Relaxed structures: K2B2ZrO6

In K2B2ZrO6, a fraction x of the B atoms was replaced by Al. Every composition used one cell of 11 atoms with 2 of these sites, and the atoms and the lattice relaxed.

K2B2ZrO6 (R-3m), relaxed in PBE (VASP):
{"group": "R-3m", "cell": {"a": 5.34, "c": 17.941}, "sites": [["B", "6c", 0, 0, 0.4022], ["K", "6c", 0, 0, 0.2109], ["O", "18h", 0.0332, 0.5166, 0.2638], ["Zr", "3a", 0, 0, 0]]}
